Relaxed structures: B5N3P2

In B5N3P2, every P atom was replaced by As or Sb. Each began in the structure of B5N3P2, and the atoms and the lattice relaxed within its symmetry.

B5N3P2 (Imm2), relaxed in PBEsol (VASP):
{"group": "Imm2", "cell": {"a": 2.814, "b": 14.343, "c": 3.929}, "sites": [["B", "2b", 0, 0.5, 0.0171], ["B", "4d", 0, 0.0841, 0.0304], ["B", "4d", 0, 0.3196, 0.9475], ["N", "2a", 0, 0, 0.7635], ["N", "4d", 0, 0.4151, 0.7586], ["P", "4d", 0, 0.196, 0.7482]]}

B5N3P2 (Imm2), relaxed in PBEsol+SOC (our DFT code):
{"group": "Imm2", "cell": {"a": 2.814, "b": 14.339, "c": 3.928}, "sites": [["B", "2a", 0, 0, 0.0169], ["B", "4d", 0, 0.1803, 0.9475], ["B", "4d", 0, 0.4159, 0.0303], ["N", "2b", 0, 0.5, 0.7637], ["N", "4d", 0, 0.0849, 0.7587], ["P", "4d", 0, 0.304, 0.7482]]}

B5N3P2 (Imm2), relaxed in mBEEF (VASP):
{"group": "Imm2", "cell": {"a": 2.826, "b": 14.282, "c": 3.938}, "sites": [["B", "2b", 0, 0.5, 0.9853], ["B", "4d", 0, 0.0849, 0.9713], ["B", "4d", 0, 0.3187, 0.0485], ["N", "2a", 0, 0, 0.2352], ["N", "4d", 0, 0.4144, 0.2409], ["P", "4d", 0, 0.1961, 0.2539]]}

B5N3As2 (Imm2), relaxed in PBEsol (VASP):
{"group": "Imm2", "cell": {"a": 2.882, "b": 14.862, "c": 3.998}, "sites": [["As", "4d", 0, 0.194, 0.7533], ["B", "2b", 0, 0.5, 0.0193], ["B", "4d", 0, 0.0794, 0.0358], ["B", "4d", 0, 0.3246, 0.9317], ["N", "2a", 0, 0, 0.7675], ["N", "4d", 0, 0.4184, 0.7609]]}

B5N3As2 (Imm2), relaxed in PBEsol+SOC (our DFT code):
{"group": "Imm2", "cell": {"a": 2.88, "b": 14.828, "c": 3.995}, "sites": [["As", "4d", 0, 0.3059, 0.7528], ["B", "2a", 0, 0, 0.0188], ["B", "4d", 0, 0.1757, 0.9327], ["B", "4d", 0, 0.4204, 0.0354], ["N", "2b", 0, 0.5, 0.7676], ["N", "4d", 0, 0.0818, 0.7609]]}

B5N3As2 (Imm2), relaxed in mBEEF (VASP):
{"group": "Imm2", "cell": {"a": 2.916, "b": 14.728, "c": 4.016}, "sites": [["As", "4d", 0, 0.1944, 0.748], ["B", "2b", 0, 0.5, 0.0145], ["B", "4d", 0, 0.0807, 0.0334], ["B", "4d", 0, 0.3236, 0.9392], ["N", "2a", 0, 0, 0.7706], ["N", "4d", 0, 0.4175, 0.7618]]}

B5N3Sb2 (Imm2), unstable to distortion according to a learned potential, relaxed in PBEsol (VASP):
{"group": "Imm2", "cell": {"a": 2.768, "b": 20.671, "c": 3.714}, "sites": [["B", "2b", 0, 0.5, 0.0207], ["B", "4d", 0, 0.058, 0.0258], ["B", "4d", 0, 0.3705, 0.8617], ["N", "2a", 0, 0, 0.7575], ["N", "4d", 0, 0.4415, 0.757], ["Sb", "4d", 0, 0.1736, 0.8414]]}

B5N3Sb2 (Imm2), unstable to distortion according to a learned potential, relaxed in PBEsol+SOC (our DFT code):
{"group": "Imm2", "cell": {"a": 2.767, "b": 20.7, "c": 3.71}, "sites": [["B", "2a", 0, 0, 0.021], ["B", "4d", 0, 0.1292, 0.8618], ["B", "4d", 0, 0.4421, 0.0261], ["N", "2b", 0, 0.5, 0.7579], ["N", "4d", 0, 0.0584, 0.7573], ["Sb", "4d", 0, 0.3272, 0.8404]]}

B5N3Sb2 (Imm2), unstable to distortion according to a learned potential, relaxed in mBEEF (VASP):
{"group": "Imm2", "cell": {"a": 2.765, "b": 22.496, "c": 3.737}, "sites": [["B", "2b", 0, 0.5, 0.0216], ["B", "4d", 0, 0.0537, 0.026], ["B", "4d", 0, 0.3814, 0.8587], ["N", "2a", 0, 0, 0.7601], ["N", "4d", 0, 0.4464, 0.7588], ["Sb", "4d", 0, 0.1582, 0.8407]]}

B5N3As2 (Imm2), held on the lattice of B5N3P2, relaxed in r2SCAN (VASP):
{"group": "Imm2", "cell": {"a": 2.836, "b": 14.326, "c": 3.949}, "sites": [["As", "4d", 0, 0.1943, 0.7516], ["B", "2b", 0, 0.5, 0.0191], ["B", "4d", 0, 0.0804, 0.0365], ["B", "4d", 0, 0.3234, 0.9355], ["N", "2a", 0, 0, 0.7652], ["N", "4d", 0, 0.4178, 0.7593]]}

B5N3As2 (Imm2), held on the lattice of B5N3P2, relaxed in PBEsol (VASP):
{"group": "Imm2", "cell": {"a": 2.814, "b": 14.344, "c": 3.928}, "sites": [["As", "4d", 0, 0.3058, 0.7551], ["B", "2a", 0, 0, 0.0221], ["B", "4d", 0, 0.1758, 0.9304], ["B", "4d", 0, 0.4206, 0.0385], ["N", "2b", 0, 0.5, 0.763], ["N", "4d", 0, 0.0815, 0.7583]]}

B5N3As2 (Imm2), held on the lattice of B5N3P2, relaxed in PBEsol+SOC (our DFT code):
{"group": "Imm2", "cell": {"a": 2.814, "b": 14.338, "c": 3.928}, "sites": [["As", "4d", 0, 0.1942, 0.7547], ["B", "2b", 0, 0.5, 0.0217], ["B", "4d", 0, 0.0797, 0.038], ["B", "4d", 0, 0.324, 0.9315], ["N", "2a", 0, 0, 0.7632], ["N", "4d", 0, 0.4183, 0.7584]]}

B5N3As2 (Imm2), held on the lattice of B5N3P2, relaxed in mBEEF (VASP):
{"group": "Imm2", "cell": {"a": 2.826, "b": 14.281, "c": 3.938}, "sites": [["As", "4d", 0, 0.3054, 0.7517], ["B", "2a", 0, 0, 0.0194], ["B", "4d", 0, 0.1764, 0.9355], ["B", "4d", 0, 0.4194, 0.0366], ["N", "2b", 0, 0.5, 0.765], ["N", "4d", 0, 0.0822, 0.7589]]}
